Relaxed structures: Gd2Ge2O7

In Gd2Ge2O7, one O atom in 21 (site 3 of 3) was replaced by N, F or S. All runs used one cell of 33 atoms, in which the atoms and the lattice relaxed.

Gd2Ge2O7 (C2/m), spin-polarized, relaxed in r2SCAN:
{"group": "C2/m", "cell": {"a": 7.114, "b": 9.245, "c": 4.968, "beta": 101.85}, "sites": [["Gd", "4g", 0, 0.3044, 0], ["Ge", "4i", 0.2269, 0, 0.4125], ["O", "2c", 0, 0, 0.5], ["O", "4i", 0.1063, 0.5, 0.2768], ["O", "8j", 0.2405, 0.1559, 0.2171]]}

N substituting for O (site 3 of 3) in Gd2Ge2O7 (C2/m), 1 in 21, spin-polarized, relaxed in PBEsol:
33
Lattice="-6.0837 0.0055 -4.8913 -4.5166 4.503 4.7619 4.6009 4.7076 -4.8775" pbc="T T T"
Ge -0.326 4.671 -7.68
O -1.943 4.205 -7.071
Ge -3.673 4.571 -6.902
O 0.64 4.672 -6.212
O -3.935 6.065 -6.005
O -4.105 3.159 -5.948
Gd -2.469 7.503 -5.021
Gd -2.49 1.938 -4.852
Gd -5.993 6.436 -4.932
O -0.865 3.182 -3.87
O -1.085 6.089 -3.902
O -4.46 7.78 -3.939
N -4.698 1.465 -3.794
O -5.661 4.587 -3.635
O 1.61 4.671 -3.565
Ge -1.335 4.62 -2.971
O -3.062 4.229 -2.831
Ge -4.7 4.495 -2.168
O -7.468 4.648 -1.425
O -0.545 4.703 -1.414
O -5.018 3.033 -1.225
O -4.844 5.932 -1.173
O -1.304 7.809 -1.193
O -1.631 1.507 -1.082
Gd -3.412 7.373 -0.172
Gd -0.084 2.839 -0.149
Gd -3.579 1.765 0.024
O -2.163 3.226 1.018
O -1.961 6.101 0.978
O -6.454 4.563 1.176
Ge -2.316 4.694 1.973
O -3.963 4.953 2.592
Ge -5.697 4.582 2.754

N substituting for O (site 3 of 3) in Gd2Ge2O7 (C2/m), 1 in 21, spin-polarized, relaxed in r2SCAN:
33
Lattice="-6.112 0.0057 -4.8899 -4.5534 4.5479 4.7802 4.6184 4.7082 -4.8714" pbc="T T T"
Ge -0.34 4.649 -7.672
O -1.966 4.221 -7.082
Ge -3.686 4.587 -6.892
O 0.609 4.674 -6.206
O -3.947 6.071 -5.995
O -4.128 3.182 -5.947
Gd -2.489 7.53 -4.992
Gd -2.501 1.929 -4.871
Gd -6.034 6.466 -4.924
O -0.901 3.208 -3.852
O -1.087 6.099 -3.885
O -4.503 7.813 -3.904
N -4.734 1.44 -3.792
O -5.665 4.617 -3.608
O 1.629 4.682 -3.547
Ge -1.353 4.642 -2.954
O -3.074 4.32 -2.754
Ge -4.721 4.543 -2.14
O -7.554 4.671 -1.418
O -0.551 4.723 -1.413
O -5.042 3.094 -1.198
O -4.898 5.977 -1.157
O -1.333 7.865 -1.174
O -1.618 1.498 -1.087
Gd -0.088 2.864 -0.128
Gd -3.452 7.42 -0.129
Gd -3.593 1.781 0.016
O -2.172 3.252 1.031
O -1.983 6.113 0.995
O -6.509 4.606 1.208
Ge -2.351 4.712 1.979
O -4.009 4.944 2.539
Ge -5.733 4.625 2.765

F substituting for O (site 3 of 3) in Gd2Ge2O7 (C2/m), 1 in 21, spin-polarized, relaxed in PBEsol:
33
Lattice="-6.0997 -0.0026 -4.9075 -4.6121 4.6547 4.8898 4.5745 4.5631 -4.8378" pbc="T T T"
Ge -0.372 4.413 -7.612
O -2.064 4.915 -7.43
Ge -3.755 4.614 -6.87
O 0.556 4.542 -6.135
O -3.993 3.149 -5.899
O -4.083 6.058 -5.904
Gd -2.416 1.784 -4.974
Gd -2.579 7.389 -4.847
F -4.522 1.448 -3.816
O -0.995 3.102 -3.836
O -1.117 6.01 -3.778
O -4.669 7.724 -3.807
O -5.649 4.578 -3.535
O 1.429 4.584 -3.469
Ge -1.353 4.527 -2.864
O -3.055 4.283 -2.437
Ge -4.748 4.58 -2.027
O -7.671 4.629 -1.329
O -0.499 4.553 -1.323
O -4.986 6.072 -1.103
O -1.544 1.462 -1.035
O -5.124 3.171 -1.034
O -1.478 7.794 -1.035
Gd -3.599 1.822 0.008
Gd -0.064 2.815 0.016
Gd -0.025 6.38 -0.008
Gd -3.527 7.41 0.108
O -2.141 3.205 1.072
O -1.999 6.094 1.111
O -6.747 4.671 1.349
Ge -2.41 4.651 2.038
O -4.139 4.924 2.341
Ge -5.829 4.7 2.854

S substituting for O (site 3 of 3) in Gd2Ge2O7 (C2/m), 1 in 21, spin-polarized, relaxed in PBEsol:
33
Lattice="-6.0715 0.0281 -4.7852 -4.6889 4.7842 4.8605 4.5905 4.6142 -4.7913" pbc="T T T"
Ge -0.345 4.214 -7.314
O -2.011 3.853 -6.722
Ge -3.681 4.573 -6.671
O 0.705 4.228 -5.912
O -4.292 3.149 -5.805
O -3.846 6.065 -5.77
Gd -2.544 1.884 -5.018
Gd -2.524 7.622 -4.704
O -1.055 6.042 -3.949
O -1.229 3.17 -3.654
O -4.602 7.806 -3.656
O 1.66 4.642 -3.47
O -5.729 4.72 -3.393
S -4.726 1.68 -3.106
Ge -1.48 4.725 -2.871
O -3.133 5.09 -2.423
Ge -4.803 4.837 -1.901
O -0.536 4.76 -1.391
O -7.831 4.739 -1.296
O -0.994 8.049 -1.241
O -1.523 1.483 -1.065
O -5.151 6.307 -0.982
O -5.012 3.502 -0.781
Gd -3.635 1.736 -0.177
Gd 0.04 6.535 -0.086
Gd -0.257 3.006 -0.033
Gd -3.777 7.434 0.48
O -2.352 3.315 0.968
O -1.941 6.223 0.969
O -6.761 4.89 1.291
Ge -2.473 4.806 1.889
O -4.15 5.478 2.04
Ge -5.745 4.943 2.722

S substituting for O (site 3 of 3) in Gd2Ge2O7 (C2/m), 1 in 21, spin-polarized, relaxed in r2SCAN:
33
Lattice="-6.1038 0.0306 -4.79 -4.7028 4.7967 4.8488 4.6118 4.6486 -4.7944" pbc="T T T"
Ge -0.358 4.239 -7.317
O -2.02 3.889 -6.743
Ge -3.685 4.598 -6.686
O 0.68 4.26 -5.92
O -4.31 3.181 -5.837
O -3.852 6.081 -5.785
Gd -2.556 1.901 -5.021
Gd -2.531 7.672 -4.728
O -1.07 6.075 -3.947
O -1.233 3.214 -3.661
O -4.616 7.848 -3.657
O 1.694 4.675 -3.472
O -5.723 4.75 -3.402
S -4.782 1.656 -3.133
Ge -1.49 4.76 -2.879
O -3.137 5.064 -2.404
Ge -4.812 4.859 -1.912
O -0.543 4.799 -1.412
O -7.883 4.763 -1.318
O -1.001 8.109 -1.248
O -1.531 1.488 -1.079
O -5.165 6.321 -1
O -5.031 3.527 -0.802
Gd -3.651 1.746 -0.176
Gd -0.258 3.033 -0.051
Gd 0.046 6.571 -0.09
Gd -3.781 7.472 0.463
O -2.366 3.35 0.968
O -1.947 6.236 0.972
O -6.769 4.908 1.288
Ge -2.499 4.832 1.886
O -4.169 5.486 2.041
Ge -5.762 4.96 2.713
